Relaxed structures: W2GeSiO8

In W2GeSiO8, every W atom was replaced by Zr or Hf. Each began in the structure of W2GeSiO8, and the atoms and the lattice relaxed within its symmetry.

W2GeSiO8 (P3m1), unstable to distortion according to a learned potential, relaxed in PBEsol (VASP):
{"group": "P3m1", "cell": {"a": 5.466, "c": 10.184}, "sites": [["Ge", "1b", "1/3", "2/3", 0.9497], ["O", "1a", 0, 0, 0.2159], ["O", "1b", "1/3", "2/3", 0.7786], ["O", "3d", 0.1613, 0.3226, 0.0048], ["O", "3d", 0.1668, 0.3336, 0.4969], ["Si", "1a", 0, 0, 0.0559], ["W", "1a", 0, 0, 0.4007], ["W", "1b", "1/3", "2/3", 0.5942]]}

Hf2GeSiO8 (P3m1), held on the lattice of W2GeSiO8, relaxed in PBEsol (VASP):
{"group": "P3m1", "cell": {"a": 5.464, "c": 10.187}, "sites": [["Ge", "1b", "1/3", "2/3", 0.9517], ["Hf", "1a", 0, 0, 0.4004], ["Hf", "1b", "1/3", "2/3", 0.5951], ["O", "1a", 0, 0, 0.2107], ["O", "1b", "1/3", "2/3", 0.7846], ["O", "3d", 0.1611, 0.3221, 0.0036], ["O", "3d", 0.1668, 0.3335, 0.4976], ["Si", "1a", 0, 0, 0.0537]]}
